Relaxed structures: La3FeSb

In La3FeSb, every Fe atom was replaced by Mn, Co or Ru. Each began in the structure of La3FeSb, and the atoms and the lattice relaxed within its symmetry.

La3FeSb (P4mm), relaxed in optB88-vdW (VASP):
{"group": "P4mm", "cell": {"a": 5.258, "c": 5.211}, "sites": [["Fe", "1a", 0, 0, 0.4612], ["La", "1a", 0, 0, 0.9921], ["La", "2c", 0, 0.5, 0.4914], ["Sb", "1b", 0.5, 0.5, 0.9858]]}

La3FeSb (P4mm), relaxed in SCAN (VASP):
{"group": "P4mm", "cell": {"a": 5.244, "c": 5.149}, "sites": [["Fe", "1a", 0, 0, 0.4526], ["La", "1a", 0, 0, 0.9983], ["La", "2c", 0, 0.5, 0.492], ["Sb", "1b", 0.5, 0.5, 0.9869]]}

La3FeSb (P4mm), relaxed in r2SCAN-L (VASP):
{"group": "P4mm", "cell": {"a": 5.277, "c": 5.183}, "sites": [["Fe", "1a", 0, 0, 0.455], ["La", "1a", 0, 0, 0.9962], ["La", "2c", 0, 0.5, 0.4926], ["Sb", "1b", 0.5, 0.5, 0.9855]]}

La3FeSb (P4mm), relaxed in HISS (our DFT code):
{"group": "P4mm", "cell": {"a": 5.323, "c": 5.133}, "sites": [["Fe", "1a", 0, 0, 0.4289], ["La", "1a", 0, 0, 0.0169], ["La", "2c", 0, 0.5, 0.4947], ["Sb", "1b", 0.5, 0.5, 0.9867]]}

La3MnSb (P4mm), unstable to distortion according to a learned potential, relaxed in PBEsol (our DFT code):
{"group": "P4mm", "cell": {"a": 5.148, "c": 5.146}, "sites": [["La", "1a", 0, 0, 0.0073], ["La", "2c", 0, 0.5, 0.4947], ["Mn", "1a", 0, 0, 0.4365], ["Sb", "1b", 0.5, 0.5, 0.9887]]}

La3MnSb (P4mm), unstable to distortion according to a learned potential, relaxed in SCAN (VASP):
{"group": "P4mm", "cell": {"a": 5.211, "c": 5.199}, "sites": [["La", "1a", 0, 0, 0.0091], ["La", "2c", 0, 0.5, 0.4932], ["Mn", "1a", 0, 0, 0.4388], ["Sb", "1b", 0.5, 0.5, 0.9875]]}

La3MnSb (P4mm), unstable to distortion according to a learned potential, relaxed in r2SCAN-L (VASP):
{"group": "P4mm", "cell": {"a": 5.253, "c": 5.225}, "sites": [["La", "1a", 0, 0, 0.0091], ["La", "2c", 0, 0.5, 0.4944], ["Mn", "1a", 0, 0, 0.4386], ["Sb", "1b", 0.5, 0.5, 0.9854]]}

La3MnSb (P4mm), unstable to distortion according to a learned potential, relaxed in HSE06 (our DFT code):
{"group": "P4mm", "cell": {"a": 5.231, "c": 5.233}, "sites": [["La", "1a", 0, 0, 0.0164], ["La", "2c", 0, 0.5, 0.4974], ["Mn", "1a", 0, 0, 0.4247], ["Sb", "1b", 0.5, 0.5, 0.986]]}

La3MnSb (P4mm), unstable to distortion according to a learned potential, relaxed in HISS (our DFT code):
{"group": "P4mm", "cell": {"a": 5.229, "c": 5.254}, "sites": [["La", "1a", 0, 0, 0.0202], ["La", "2c", 0, 0.5, 0.4982], ["Mn", "1a", 0, 0, 0.421], ["Sb", "1b", 0.5, 0.5, 0.9843]]}

La3MnSb (P4mm), unstable to distortion according to a learned potential, relaxed in optB88-vdW (SIESTA):
{"group": "P4mm", "cell": {"a": 5.243, "c": 5.24}, "sites": [["La", "1a", 0, 0, 0.0065], ["La", "2c", 0, 0.5, 0.4943], ["Mn", "1a", 0, 0, 0.4401], ["Sb", "1b", 0.5, 0.5, 0.9866]]}

La3CoSb (Pm-3m), relaxed in PBEsol (our DFT code):
{"group": "Pm-3m", "cell": {"a": 5.197}, "sites": [["Co", "1a", 0, 0, 0], ["La", "3d", 0, 0, 0.5], ["Sb", "1b", 0.5, 0.5, 0.5]]}

La3CoSb (Pm-3m), relaxed in SCAN (VASP):
{"group": "Pm-3m", "cell": {"a": 5.249}, "sites": [["Co", "1a", 0, 0, 0], ["La", "3d", 0, 0, 0.5], ["Sb", "1b", 0.5, 0.5, 0.5]]}

La3CoSb (Pm-3m), relaxed in r2SCAN-L (VASP):
{"group": "Pm-3m", "cell": {"a": 5.29}, "sites": [["Co", "1a", 0, 0, 0], ["La", "3d", 0, 0, 0.5], ["Sb", "1b", 0.5, 0.5, 0.5]]}

La3CoSb (Pm-3m), relaxed in HSE06 (our DFT code):
{"group": "Pm-3m", "cell": {"a": 5.264}, "sites": [["Co", "1a", 0, 0, 0], ["La", "3d", 0, 0, 0.5], ["Sb", "1b", 0.5, 0.5, 0.5]]}

La3CoSb (Pm-3m), relaxed in HISS (our DFT code):
{"group": "Pm-3m", "cell": {"a": 5.265}, "sites": [["Co", "1a", 0, 0, 0], ["La", "3d", 0, 0, 0.5], ["Sb", "1b", 0.5, 0.5, 0.5]]}

La3CoSb (Pm-3m), relaxed in optB88-vdW (SIESTA):
{"group": "Pm-3m", "cell": {"a": 5.278}, "sites": [["Co", "1a", 0, 0, 0], ["La", "3d", 0, 0, 0.5], ["Sb", "1b", 0.5, 0.5, 0.5]]}

La3RuSb (Pm-3m), unstable to distortion according to a learned potential, relaxed in PBEsol (our DFT code):
{"group": "Pm-3m", "cell": {"a": 5.352}, "sites": [["La", "3d", 0, 0, 0.5], ["Ru", "1a", 0, 0, 0], ["Sb", "1b", 0.5, 0.5, 0.5]]}

La3RuSb (Pm-3m), unstable to distortion according to a learned potential, relaxed in optB88-vdW (VASP):
{"group": "Pm-3m", "cell": {"a": 5.437}, "sites": [["La", "3d", 0, 0, 0.5], ["Ru", "1a", 0, 0, 0], ["Sb", "1b", 0.5, 0.5, 0.5]]}

La3RuSb (Pm-3m), unstable to distortion according to a learned potential, relaxed in SCAN (VASP):
{"group": "Pm-3m", "cell": {"a": 5.404}, "sites": [["La", "3d", 0, 0, 0.5], ["Ru", "1a", 0, 0, 0], ["Sb", "1b", 0.5, 0.5, 0.5]]}

La3RuSb (Pm-3m), unstable to distortion according to a learned potential, relaxed in HSE06 (our DFT code):
{"group": "Pm-3m", "cell": {"a": 5.416}, "sites": [["La", "3d", 0, 0, 0.5], ["Ru", "1a", 0, 0, 0], ["Sb", "1b", 0.5, 0.5, 0.5]]}

La3RuSb (Pm-3m), unstable to distortion according to a learned potential, relaxed in HISS (our DFT code):
{"group": "Pm-3m", "cell": {"a": 5.418}, "sites": [["La", "3d", 0, 0, 0.5], ["Ru", "1a", 0, 0, 0], ["Sb", "1b", 0.5, 0.5, 0.5]]}
